Relaxed structures: AgGaSeS

In AgGaSeS, one Ga atom in 8 (next to 4 S) was replaced by Zn or Hg. All runs used one cell of 32 atoms, in which the atoms and the lattice relaxed.

AgGaSeS (P-4), relaxed in PBEsol (VASP):
{"group": "P-4", "cell": {"a": 5.781, "c": 10.79}, "sites": [["Ag", "1a", 0, 0, 0], ["Ag", "1d", 0.5, 0.5, 0.5], ["Ag", "2g", 0, 0.5, 0.2752], ["Ga", "1b", 0, 0, 0.5], ["Ga", "1c", 0.5, 0.5, 0], ["Ga", "2g", 0, 0.5, 0.7398], ["S", "4h", 0.2135, 0.7468, 0.6172], ["Se", "4h", 0.254, 0.2701, 0.867]]}

Zn substituting for Ga (next to 4 S) in AgGaSeS (P-4), 1 in 8, relaxed in PBEsol (VASP):
{"group": "I-4", "cell": {"a": 8.159, "c": 21.624}, "sites": [["Ag", "4e", 0, 0, 0.2524], ["Ag", "4f", 0, 0.5, 0.5029], ["Ag", "8g", 0.2462, 0.2481, 0.6375], ["Ga", "2a", 0, 0, 0], ["Ga", "2b", 0, 0, 0.5], ["Ga", "2c", 0, 0.5, 0.25], ["Ga", "8g", 0.2463, 0.2477, 0.3688], ["S", "8g", 0.0175, 0.7339, 0.1911], ["S", "8g", 0.0206, 0.7362, 0.6911], ["Se", "8g", 0.0071, 0.2412, 0.435], ["Se", "8g", 0.0092, 0.2364, 0.9323], ["Zn", "2d", 0, 0.5, 0.75]]}

Hg substituting for Ga (next to 4 S) in AgGaSeS (P-4), 1 in 8, relaxed in PBEsol (VASP):
{"group": "I-4", "cell": {"a": 8.164, "c": 21.99}, "sites": [["Ag", "4e", 0, 0, 0.249], ["Ag", "4f", 0, 0.5, 0.5066], ["Ag", "8g", 0.2451, 0.2516, 0.1345], ["Ga", "2a", 0, 0, 0], ["Ga", "2b", 0, 0, 0.5], ["Ga", "2c", 0, 0.5, 0.25], ["Ga", "8g", 0.2391, 0.2485, 0.3707], ["Hg", "2d", 0, 0.5, 0.75], ["S", "8g", 0.0163, 0.7538, 0.6852], ["S", "8g", 0.0206, 0.7324, 0.1908], ["Se", "8g", 0.0043, 0.245, 0.4379], ["Se", "8g", 0.0129, 0.2339, 0.9319]]}
